Relaxed structures: NiRhCuAl

Films of NiRhCuAl with (110) faces were cut to different thicknesses. Each has the bulk's composition, and bare surfaces. Indices refer to the conventional cell of the ordered crystal (Pmm2). The in-plane lattice was held at the bulk's, and all atoms relaxed.

The (110) surface of NiRhCuAl (Pmm2), 4.3 Å film, relaxed in PBEsol (Quantum ESPRESSO):
8
Lattice="5.1319 0 0 0 4.4596 0 0 0 15.1382" pbc="T T F"
Al 2.546 2.869 6.359
Cu 3.829 0.599 6.492
Rh 5.131 2.819 6.525
Ni 1.324 0.614 6.618
Ni 1.324 3.529 8.52
Rh 5.131 1.324 8.614
Cu 3.829 3.543 8.646
Al 2.546 1.274 8.78

The (110) surface of NiRhCuAl (Pmm2), 6.4 Å film, relaxed in PBEsol (Quantum ESPRESSO):
12
Lattice="5.1319 0 0 0 4.4596 0 0 0 17.2765" pbc="T T F"
Al 2.545 2.843 6.349
Cu 3.836 0.567 6.486
Rh 0.004 2.787 6.529
Ni 1.316 0.565 6.644
Al 2.553 1.275 8.638
Rh 5.109 1.275 8.638
Ni 1.337 3.505 8.638
Cu 3.826 3.505 8.638
Ni 1.316 1.985 10.632
Rh 0.004 4.223 10.747
Cu 3.836 1.984 10.791
Al 2.545 4.167 10.927

The (110) surface of NiRhCuAl (Pmm2), 8.6 Å film, relaxed in PBEsol (Quantum ESPRESSO):
16
Lattice="5.1319 0 0 0 4.4596 0 0 0 19.4147" pbc="T T F"
Al 2.562 2.836 6.317
Cu 3.846 0.567 6.485
Rh 0.029 2.788 6.527
Ni 1.328 0.555 6.65
Al 2.534 1.294 8.635
Cu 3.817 3.507 8.602
Rh 5.1 1.284 8.654
Ni 1.313 3.489 8.651
Ni 1.313 1.929 10.763
Cu 3.817 1.911 10.813
Al 2.534 4.124 10.78
Rh 5.1 4.134 10.761
Ni 1.328 0.403 12.765
Cu 3.846 0.391 12.93
Rh 0.029 2.63 12.888
Al 2.562 2.582 13.098
